Relaxed structures: Ca2Au4Ga3Sn

One point defect at a time was put into Ca2Au4Ga3Sn: Ca vacancy; Sn-on-Ga antisite (4-fold site); Au vacancy (site 2 of 3). The perfect cell has 30 atoms. Its lattice was held, and the atoms relaxed.

Ca2Au4Ga3Sn (P-4m2), relaxed in r2SCAN:
{"group": "P-4m2", "cell": {"a": 4.429, "c": 10.805}, "sites": [["Au", "1a", 0, 0, 0], ["Au", "1b", 0.5, 0.5, 0], ["Au", "2g", 0, 0.5, 0.3525], ["Ca", "2g", 0, 0.5, 0.7604], ["Ga", "1c", 0.5, 0.5, 0.5], ["Ga", "2g", 0, 0.5, 0.1224], ["Sn", "1d", 0, 0, 0.5]]}

Ca2Au4Ga3Sn (started in P-4m2), relaxed in PBEsol (doubtful: it relaxed to a cell whose proportions differ from the given one's by over 8%):
{"group": "C222", "cell": {"a": 6.217, "b": 6.219, "c": 10.789}, "sites": [["Au", "2a", 0, 0, 0], ["Au", "2b", 0, 0.5, 0], ["Au", "4k", 0.25, 0.25, 0.3524], ["Ca", "4k", 0.25, 0.25, 0.7609], ["Ga", "2c", 0, 0.5, 0.5], ["Ga", "4k", 0.25, 0.25, 0.1232], ["Sn", "2d", 0, 0, 0.5]]}

Ca2Au4Ga3Sn (P-4m2), relaxed in r2SCAN+SOC:
{"group": "P-4m2", "cell": {"a": 4.416, "c": 10.781}, "sites": [["Au", "1a", 0, 0, 0], ["Au", "1b", 0.5, 0.5, 0], ["Au", "2g", 0, 0.5, 0.3533], ["Ca", "2g", 0, 0.5, 0.7606], ["Ga", "1c", 0.5, 0.5, 0.5], ["Ga", "2g", 0, 0.5, 0.1231], ["Sn", "1d", 0, 0, 0.5]]}

A neutral Ca vacancy in Ca2Au4Ga3Sn (P-4m2), 30-atom cell, relaxed in r2SCAN:
29
Lattice="-4.4296 -4.4296 0 -8.8586 4.4291 0 0 0 -10.8046" pbc="T T T"
Au -6.644 -2.215 -10.781
Au -4.429 0 -10.77
Ga -11.073 0 -9.461
Ga -6.689 0.04 -9.469
Ga -2.17 -0.041 -9.469
Ca -4.404 -2.225 -8.231
Ca -4.455 2.224 -8.231
Au -6.549 -0.112 -6.991
Au -11.073 0 -6.98
Au -2.31 0.112 -6.991
Sn -4.465 -4.401 -5.481
Ga -2.247 -2.187 -5.469
Sn -8.823 -0.029 -5.481
Ga -6.612 2.187 -5.469
Ga -6.644 -2.215 -5.297
Sn -4.429 0 -5.288
Au -8.859 2.214 -3.94
Au -4.423 -2.263 -3.733
Au -8.865 -2.167 -3.733
Ca -11.073 0 -2.645
Ca -6.653 0.002 -2.564
Ca -2.205 -0.002 -2.564
Ga -8.859 2.214 -1.444
Ga -8.886 -2.197 -1.244
Ga -4.403 -2.233 -1.244
Au -8.871 0.064 -0.022
Au -11.004 2.198 -0.015
Au -6.714 2.231 -0.015
Au -8.846 4.365 -0.022

A neutral Ca vacancy in Ca2Au4Ga3Sn (P-4m2), 30-atom cell, relaxed in PBEsol (doubtful: it relaxed to a cell whose proportions differ from the given one's by over 8%):
29
Lattice="-4.3977 -4.3977 0 -8.7932 4.3955 0 0 0 -10.7893" pbc="T T T"
Au -6.596 -2.2 -10.756
Au -4.397 -0.001 -10.749
Ga -6.646 0.047 -9.45
Ga -2.148 -0.048 -9.45
Ga -10.992 -0.002 -9.435
Ca -4.378 -2.205 -8.228
Ca -4.416 2.203 -8.228
Au -6.493 -0.117 -6.985
Au -10.992 -0.002 -6.966
Au -2.3 0.116 -6.985
Sn -4.439 -4.373 -5.476
Ga -2.232 -2.171 -5.465
Sn -8.753 -0.026 -5.476
Ga -6.562 2.17 -5.465
Ga -6.596 -2.2 -5.286
Sn -4.397 -0.001 -5.275
Au -8.794 2.197 -3.925
Au -4.386 -2.252 -3.731
Au -8.805 -2.148 -3.731
Ca -10.992 -0.002 -2.632
Ca -6.604 0.001 -2.551
Ca -2.19 -0.002 -2.551
Ga -8.794 2.197 -1.443
Ga -8.814 -2.188 -1.255
Ga -4.378 -2.211 -1.255
Au -8.812 0.056 -0.026
Au -10.929 2.175 -0.02
Au -6.658 2.219 -0.02
Au -8.776 4.338 -0.026

A neutral Ca vacancy in Ca2Au4Ga3Sn (P-4m2), 30-atom cell, relaxed in r2SCAN+SOC:
29
Lattice="-4.4163 -4.4163 0 -8.8325 4.4163 0 0 0 -10.7807" pbc="T T T"
Au -6.624 -2.208 -10.76
Au -4.416 0 -10.751
Ga -11.041 0 -9.426
Ga -6.668 0.04 -9.442
Ga -2.165 -0.04 -9.442
Ca -4.396 -2.215 -8.213
Ca -4.437 2.215 -8.213
Au -6.534 -0.104 -6.969
Au -11.041 0 -6.951
Au -2.299 0.104 -6.969
Sn -4.452 -4.395 -5.467
Ga -2.234 -2.183 -5.454
Sn -8.796 -0.022 -5.467
Ga -6.598 2.183 -5.454
Ga -6.624 -2.208 -5.293
Sn -4.416 0 -5.282
Au -8.833 2.208 -3.925
Au -4.41 -2.254 -3.741
Au -8.839 -2.162 -3.741
Ca -11.041 0 -2.636
Ca -6.632 0.001 -2.557
Ca -2.2 -0.001 -2.557
Ga -8.833 2.208 -1.436
Ga -8.857 -2.192 -1.257
Ga -4.392 -2.224 -1.257
Au -8.847 0.06 -0.02
Au -10.976 2.19 -0.013
Au -6.689 2.226 -0.013
Au -8.818 4.357 -0.02

A neutral Sn-on-Ga antisite (4-fold site) in Ca2Au4Ga3Sn (P-4m2), 30-atom cell, relaxed in r2SCAN:
{"group": "C222", "cell": {"a": 6.264, "b": 18.792, "c": 10.805}, "sites": [["Au", "2a", 0, 0, 0], ["Au", "2b", 0, 0.5, 0], ["Au", "4g", 0, 0.166, 0], ["Au", "4g", 0, 0.335, 0], ["Au", "4k", 0.25, 0.25, 0.6524], ["Au", "8l", 0.2286, 0.409, 0.3498], ["Ca", "4k", 0.25, 0.25, 0.2345], ["Ca", "8l", 0.2493, 0.0838, 0.7638], ["Ga", "4h", 0, 0.3297, 0.5], ["Ga", "4k", 0.25, 0.25, 0.8818], ["Ga", "8l", 0.2485, 0.0822, 0.122], ["Sn", "2c", 0, 0.5, 0.5], ["Sn", "2d", 0, 0, 0.5], ["Sn", "4h", 0, 0.1687, 0.5]]}

A neutral Sn-on-Ga antisite (4-fold site) in Ca2Au4Ga3Sn (P-4m2), 30-atom cell, relaxed in PBEsol (doubtful: it relaxed to a cell whose proportions differ from the given one's by over 8%):
{"group": "C222", "cell": {"a": 6.219, "b": 18.652, "c": 10.789}, "sites": [["Au", "2a", 0, 0, 0], ["Au", "2b", 0, 0.5, 0], ["Au", "4g", 0, 0.1659, 0], ["Au", "4g", 0, 0.3348, 0], ["Au", "4k", 0.25, 0.25, 0.6522], ["Au", "8l", 0.2297, 0.4094, 0.3496], ["Ca", "4k", 0.25, 0.25, 0.2343], ["Ca", "8l", 0.2494, 0.0838, 0.7641], ["Ga", "4h", 0, 0.3299, 0.5], ["Ga", "4k", 0.25, 0.25, 0.8807], ["Ga", "8l", 0.2487, 0.0823, 0.1226], ["Sn", "2c", 0, 0.5, 0.5], ["Sn", "2d", 0, 0, 0.5], ["Sn", "4h", 0, 0.1686, 0.5]]}

A neutral Sn-on-Ga antisite (4-fold site) in Ca2Au4Ga3Sn (P-4m2), 30-atom cell, relaxed in r2SCAN+SOC:
{"group": "C222", "cell": {"a": 6.246, "b": 18.737, "c": 10.781}, "sites": [["Au", "2a", 0, 0, 0], ["Au", "2b", 0, 0.5, 0], ["Au", "4g", 0, 0.1659, 0], ["Au", "4g", 0, 0.3349, 0], ["Au", "4k", 0.25, 0.25, 0.6514], ["Au", "8l", 0.2312, 0.4096, 0.3508], ["Ca", "4k", 0.25, 0.25, 0.2348], ["Ca", "8l", 0.25, 0.4161, 0.7638], ["Ga", "4h", 0, 0.3302, 0.5], ["Ga", "4k", 0.25, 0.25, 0.8808], ["Ga", "8l", 0.2487, 0.0823, 0.1227], ["Sn", "2c", 0, 0.5, 0.5], ["Sn", "2d", 0, 0, 0.5], ["Sn", "4h", 0, 0.169, 0.5]]}

A neutral Au vacancy (site 2 of 3) in Ca2Au4Ga3Sn (P-4m2), 30-atom cell, relaxed in r2SCAN:
{"group": "C222", "cell": {"a": 6.264, "b": 18.792, "c": 10.805}, "sites": [["Au", "2b", 0, 0.5, 0], ["Au", "4g", 0, 0.169, 0], ["Au", "4g", 0, 0.3293, 0], ["Au", "4k", 0.25, 0.25, 0.6385], ["Au", "8l", 0.2456, 0.0799, 0.3406], ["Ca", "4k", 0.25, 0.25, 0.245], ["Ca", "8l", 0.2445, 0.4153, 0.765], ["Ga", "2d", 0, 0, 0.5], ["Ga", "4h", 0, 0.337, 0.5], ["Ga", "4k", 0.25, 0.25, 0.8695], ["Ga", "8l", 0.2348, 0.0797, 0.1072], ["Sn", "2c", 0, 0.5, 0.5], ["Sn", "4h", 0, 0.1614, 0.5]]}

A neutral Au vacancy (site 2 of 3) in Ca2Au4Ga3Sn (P-4m2), 30-atom cell, relaxed in PBEsol (doubtful: it relaxed to a cell whose proportions differ from the given one's by over 8%):
{"group": "C222", "cell": {"a": 6.219, "b": 18.652, "c": 10.789}, "sites": [["Au", "2b", 0, 0.5, 0], ["Au", "4g", 0, 0.171, 0], ["Au", "4g", 0, 0.3329, 0], ["Au", "4k", 0.25, 0.25, 0.6401], ["Au", "8l", 0.2456, 0.08, 0.3394], ["Ca", "4k", 0.25, 0.25, 0.2427], ["Ca", "8l", 0.2414, 0.4147, 0.7638], ["Ga", "2d", 0, 0, 0.5], ["Ga", "4h", 0, 0.3365, 0.5], ["Ga", "4k", 0.25, 0.25, 0.8704], ["Ga", "8l", 0.2224, 0.0765, 0.1056], ["Sn", "2c", 0, 0.5, 0.5], ["Sn", "4h", 0, 0.1615, 0.5]]}

A neutral Au vacancy (site 2 of 3) in Ca2Au4Ga3Sn (P-4m2), 30-atom cell, relaxed in r2SCAN+SOC:
{"group": "C222", "cell": {"a": 6.246, "b": 18.737, "c": 10.781}, "sites": [["Au", "2b", 0, 0.5, 0], ["Au", "4g", 0, 0.1686, 0], ["Au", "4g", 0, 0.3284, 0], ["Au", "4k", 0.25, 0.25, 0.6378], ["Au", "8l", 0.2454, 0.0799, 0.3419], ["Ca", "4k", 0.25, 0.25, 0.2446], ["Ca", "8l", 0.2445, 0.4155, 0.7656], ["Ga", "2d", 0, 0, 0.5], ["Ga", "4h", 0, 0.3368, 0.5], ["Ga", "4k", 0.25, 0.25, 0.8686], ["Ga", "8l", 0.2382, 0.0807, 0.1087], ["Sn", "2c", 0, 0.5, 0.5], ["Sn", "4h", 0, 0.1616, 0.5]]}
